Relaxed structures: TaWRu4Ir2

In TaWRu4Ir2, every Ir atom was replaced by Rh, Ag or Pt. Each began in the structure of TaWRu4Ir2, and the atoms and the lattice relaxed within its symmetry.

TaWRu4Ir2 (C2/m), relaxed in PBEsol (our DFT code):
{"group": "C2/m", "cell": {"a": 9.425, "b": 5.428, "c": 5.437, "beta": 125.18}, "sites": [["Ir", "4e", 0.25, 0.25, 0], ["Ru", "2a", 0, 0, 0], ["Ru", "2d", 0, 0.5, 0.5], ["Ru", "4f", 0.25, 0.25, 0.5], ["Ta", "2c", 0, 0, 0.5], ["W", "2b", 0, 0.5, 0]]}

TaWRu4Ir2 (C2/m), relaxed in rVV10 (VASP):
{"group": "C2/m", "cell": {"a": 9.614, "b": 5.541, "c": 5.549, "beta": 125.21}, "sites": [["Ir", "4e", 0.25, 0.25, 0], ["Ru", "2a", 0, 0, 0], ["Ru", "2d", 0, 0.5, 0.5], ["Ru", "4f", 0.25, 0.25, 0.5], ["Ta", "2c", 0, 0, 0.5], ["W", "2b", 0, 0.5, 0]]}

TaWRu4Ir2 (C2/m), relaxed in MS-PBEl (VASP):
{"group": "C2/m", "cell": {"a": 9.44, "b": 5.435, "c": 5.445, "beta": 125.18}, "sites": [["Ir", "4e", 0.25, 0.25, 0], ["Ru", "2a", 0, 0, 0], ["Ru", "2d", 0, 0.5, 0.5], ["Ru", "4f", 0.25, 0.25, 0.5], ["Ta", "2c", 0, 0, 0.5], ["W", "2b", 0, 0.5, 0]]}

TaWRu4Ir2 (C2/m), relaxed in r2SCAN+SOC (our DFT code):
{"group": "C2/m", "cell": {"a": 9.464, "b": 5.45, "c": 5.46, "beta": 125.17}, "sites": [["Ir", "4e", 0.25, 0.25, 0], ["Ru", "2a", 0, 0, 0], ["Ru", "2d", 0, 0.5, 0.5], ["Ru", "4f", 0.25, 0.25, 0.5], ["Ta", "2c", 0, 0, 0.5], ["W", "2b", 0, 0.5, 0]]}

TaWRu4Ir2 (C2/m), relaxed in HSE06 (our DFT code):
{"group": "C2/m", "cell": {"a": 9.413, "b": 5.429, "c": 5.44, "beta": 125.25}, "sites": [["Ir", "4e", 0.25, 0.25, 0], ["Ru", "2a", 0, 0, 0], ["Ru", "2d", 0, 0.5, 0.5], ["Ru", "4f", 0.25, 0.25, 0.5], ["Ta", "2c", 0, 0, 0.5], ["W", "2b", 0, 0.5, 0]]}

TaWRu4Ir2 (C2/m), relaxed in LDA (SIESTA):
{"group": "C2/m", "cell": {"a": 9.376, "b": 5.401, "c": 5.408, "beta": 125.2}, "sites": [["Ir", "4e", 0.25, 0.25, 0], ["Ru", "2a", 0, 0, 0], ["Ru", "2d", 0, 0.5, 0.5], ["Ru", "4f", 0.25, 0.25, 0.5], ["Ta", "2c", 0, 0, 0.5], ["W", "2b", 0, 0.5, 0]]}

TaWRu4Rh2 (C2/m), relaxed in PBEsol (our DFT code):
{"group": "C2/m", "cell": {"a": 9.389, "b": 5.415, "c": 5.422, "beta": 125.24}, "sites": [["Rh", "4f", 0.25, 0.25, 0.5], ["Ru", "2a", 0, 0, 0], ["Ru", "2d", 0, 0.5, 0.5], ["Ru", "4e", 0.25, 0.25, 0], ["Ta", "2c", 0, 0, 0.5], ["W", "2b", 0, 0.5, 0]]}

TaWRu4Rh2 (C2/m), relaxed in r2SCAN+SOC (our DFT code):
{"group": "C2/m", "cell": {"a": 9.428, "b": 5.439, "c": 5.448, "beta": 125.26}, "sites": [["Rh", "4f", 0.25, 0.25, 0.5], ["Ru", "2a", 0, 0, 0], ["Ru", "2d", 0, 0.5, 0.5], ["Ru", "4e", 0.25, 0.25, 0], ["Ta", "2c", 0, 0, 0.5], ["W", "2b", 0, 0.5, 0]]}

TaWRu4Rh2 (C2/m), relaxed in HSE06 (our DFT code):
{"group": "C2/m", "cell": {"a": 9.38, "b": 5.411, "c": 5.422, "beta": 125.23}, "sites": [["Rh", "4f", 0.25, 0.25, 0.5], ["Ru", "2a", 0, 0, 0], ["Ru", "2d", 0, 0.5, 0.5], ["Ru", "4e", 0.25, 0.25, 0], ["Ta", "2c", 0, 0, 0.5], ["W", "2b", 0, 0.5, 0]]}

TaWRu4Ag2 (C2/m), relaxed in PBEsol (our DFT code):
{"group": "C2/m", "cell": {"a": 9.631, "b": 5.436, "c": 5.412, "beta": 124.04}, "sites": [["Ag", "4f", 0.25, 0.25, 0.5], ["Ru", "2a", 0, 0, 0], ["Ru", "2d", 0, 0.5, 0.5], ["Ru", "4e", 0.25, 0.25, 0], ["Ta", "2c", 0, 0, 0.5], ["W", "2b", 0, 0.5, 0]]}

TaWRu4Ag2 (C2/m), relaxed in r2SCAN+SOC (our DFT code):
{"group": "C2/m", "cell": {"a": 9.696, "b": 5.455, "c": 5.432, "beta": 123.9}, "sites": [["Ag", "4f", 0.25, 0.25, 0.5], ["Ru", "2a", 0, 0, 0], ["Ru", "2d", 0, 0.5, 0.5], ["Ru", "4e", 0.25, 0.25, 0], ["Ta", "2c", 0, 0, 0.5], ["W", "2b", 0, 0.5, 0]]}

TaWRu4Ag2 (C2/m), relaxed in HSE06 (our DFT code):
{"group": "C2/m", "cell": {"a": 9.647, "b": 5.443, "c": 5.403, "beta": 123.81}, "sites": [["Ag", "4f", 0.25, 0.25, 0.5], ["Ru", "2a", 0, 0, 0], ["Ru", "2d", 0, 0.5, 0.5], ["Ru", "4e", 0.25, 0.25, 0], ["Ta", "2c", 0, 0, 0.5], ["W", "2b", 0, 0.5, 0]]}

TaWRu4Pt2 (C2/m), relaxed in PBEsol (our DFT code):
{"group": "C2/m", "cell": {"a": 9.514, "b": 5.42, "c": 5.434, "beta": 124.81}, "sites": [["Pt", "4f", 0.25, 0.25, 0.5], ["Ru", "2a", 0, 0, 0], ["Ru", "2d", 0, 0.5, 0.5], ["Ru", "4e", 0.25, 0.25, 0], ["Ta", "2c", 0, 0, 0.5], ["W", "2b", 0, 0.5, 0]]}

TaWRu4Pt2 (C2/m), relaxed in rVV10 (VASP):
{"group": "C2/m", "cell": {"a": 9.711, "b": 5.534, "c": 5.547, "beta": 124.8}, "sites": [["Pt", "4f", 0.25, 0.25, 0.5], ["Ru", "2a", 0, 0, 0], ["Ru", "2d", 0, 0.5, 0.5], ["Ru", "4e", 0.25, 0.25, 0], ["Ta", "2c", 0, 0, 0.5], ["W", "2b", 0, 0.5, 0]]}

TaWRu4Pt2 (C2/m), relaxed in MS-PBEl (VASP):
{"group": "C2/m", "cell": {"a": 9.524, "b": 5.428, "c": 5.444, "beta": 124.83}, "sites": [["Pt", "4f", 0.25, 0.25, 0.5], ["Ru", "2a", 0, 0, 0], ["Ru", "2d", 0, 0.5, 0.5], ["Ru", "4e", 0.25, 0.25, 0], ["Ta", "2c", 0, 0, 0.5], ["W", "2b", 0, 0.5, 0]]}

TaWRu4Pt2 (C2/m), relaxed in r2SCAN+SOC (our DFT code):
{"group": "C2/m", "cell": {"a": 9.555, "b": 5.44, "c": 5.457, "beta": 124.8}, "sites": [["Pt", "4f", 0.25, 0.25, 0.5], ["Ru", "2a", 0, 0, 0], ["Ru", "2d", 0, 0.5, 0.5], ["Ru", "4e", 0.25, 0.25, 0], ["Ta", "2c", 0, 0, 0.5], ["W", "2b", 0, 0.5, 0]]}

TaWRu4Pt2 (C2/m), relaxed in HSE06 (our DFT code):
{"group": "C2/m", "cell": {"a": 9.52, "b": 5.413, "c": 5.435, "beta": 124.76}, "sites": [["Pt", "4f", 0.25, 0.25, 0.5], ["Ru", "2a", 0, 0, 0], ["Ru", "2d", 0, 0.5, 0.5], ["Ru", "4e", 0.25, 0.25, 0], ["Ta", "2c", 0, 0, 0.5], ["W", "2b", 0, 0.5, 0]]}

TaWRu4Pt2 (C2/m), relaxed in LDA (SIESTA):
{"group": "C2/m", "cell": {"a": 9.465, "b": 5.389, "c": 5.404, "beta": 124.8}, "sites": [["Pt", "4f", 0.25, 0.25, 0.5], ["Ru", "2a", 0, 0, 0], ["Ru", "2d", 0, 0.5, 0.5], ["Ru", "4e", 0.25, 0.25, 0], ["Ta", "2c", 0, 0, 0.5], ["W", "2b", 0, 0.5, 0]]}

TaWRu4Ag2 (C2/m), held on the lattice of TaWRu4Ir2, relaxed in r2SCAN (our DFT code):
{"group": "C2/m", "cell": {"a": 9.463, "b": 5.452, "c": 5.461, "beta": 125.2}, "sites": [["Ag", "4e", 0.25, 0.25, 0], ["Ru", "2a", 0, 0, 0], ["Ru", "2d", 0, 0.5, 0.5], ["Ru", "4f", 0.25, 0.25, 0.5], ["Ta", "2c", 0, 0, 0.5], ["W", "2b", 0, 0.5, 0]]}

TaWRu4Ag2 (C2/m), held on the lattice of TaWRu4Ir2, relaxed in PBEsol (our DFT code):
{"group": "C2/m", "cell": {"a": 9.425, "b": 5.428, "c": 5.437, "beta": 125.18}, "sites": [["Ag", "4e", 0.25, 0.25, 0], ["Ru", "2a", 0, 0, 0], ["Ru", "2d", 0, 0.5, 0.5], ["Ru", "4f", 0.25, 0.25, 0.5], ["Ta", "2c", 0, 0, 0.5], ["W", "2b", 0, 0.5, 0]]}

TaWRu4Ag2 (C2/m), held on the lattice of TaWRu4Ir2, relaxed in r2SCAN+SOC (our DFT code):
{"group": "C2/m", "cell": {"a": 9.464, "b": 5.45, "c": 5.46, "beta": 125.17}, "sites": [["Ag", "4e", 0.25, 0.25, 0], ["Ru", "2a", 0, 0, 0], ["Ru", "2d", 0, 0.5, 0.5], ["Ru", "4f", 0.25, 0.25, 0.5], ["Ta", "2c", 0, 0, 0.5], ["W", "2b", 0, 0.5, 0]]}

TaWRu4Ag2 (C2/m), held on the lattice of TaWRu4Ir2, relaxed in HSE06 (our DFT code):
{"group": "C2/m", "cell": {"a": 9.413, "b": 5.429, "c": 5.44, "beta": 125.25}, "sites": [["Ag", "4e", 0.25, 0.25, 0], ["Ru", "2a", 0, 0, 0], ["Ru", "2d", 0, 0.5, 0.5], ["Ru", "4f", 0.25, 0.25, 0.5], ["Ta", "2c", 0, 0, 0.5], ["W", "2b", 0, 0.5, 0]]}
